Crystal record: PdCuGe4 (R-3m)

PdCuGe4 was derived from CoCuSi4 (R-3m; itself made from NiSi2 by substitution) by replacing Co by Pd, then replacing Si by Ge.

We optimised the atoms and lattice with plane-wave PBE, keeping the symmetry. For comparison we relaxed it with the machine-learned potential PET-OMat-S and r2SCAN+rVV10.

Computing times, on virtual CPUs of a shared Intel Xeon (Granite Rapids) server
Method | k-points | One run
PBE | 10×10×10 | 1.9 min on 1 CPU
r2SCAN+rVV10 | 10×10×10 | 1.9 min on 1 CPU
PET-OMat-S | n/a | under 1 s on 1 CPU
One run is the wall time to compute the 6-atom cell from scratch, at fixed geometry with those k-points, plus any analysis of its bands, orbitals and charges, which differs between methods.

The density of states is a broadened average over interpolated bands, and can be 20% or more from the value at the Fermi level itself.

The crystal is trigonal (R-3m). Its primitive cell in POSCAR format:
PdCuGe4
1.0
2.153 1.243 6.7611
-2.153 1.243 6.7611
0 -2.486 6.7611
Ge Pd Cu
4 1 1
Direct
0.375 0.375 0.375
0.1292 0.1292 0.1292
0.8708 0.8708 0.8708
0.625 0.625 0.625
0 0 0
0.5 0.5 0.5

Formation energy (eV/atom): PBE gives −0.050, PET-OMat-S gives −0.042, r2SCAN+rVV10 gives 0.020
Volume per atom (Å³): PBE gives 18.09, PET-OMat-S gives 18.03, r2SCAN+rVV10 gives 17.26
Density of states within 0.4 eV of E_F (states/eV per atom): PBE gives 0.40, r2SCAN+rVV10 gives 0.34

It has no band gap in PBE.

At 0 K, PET-OMat-S finds almost no stiffness against one strain.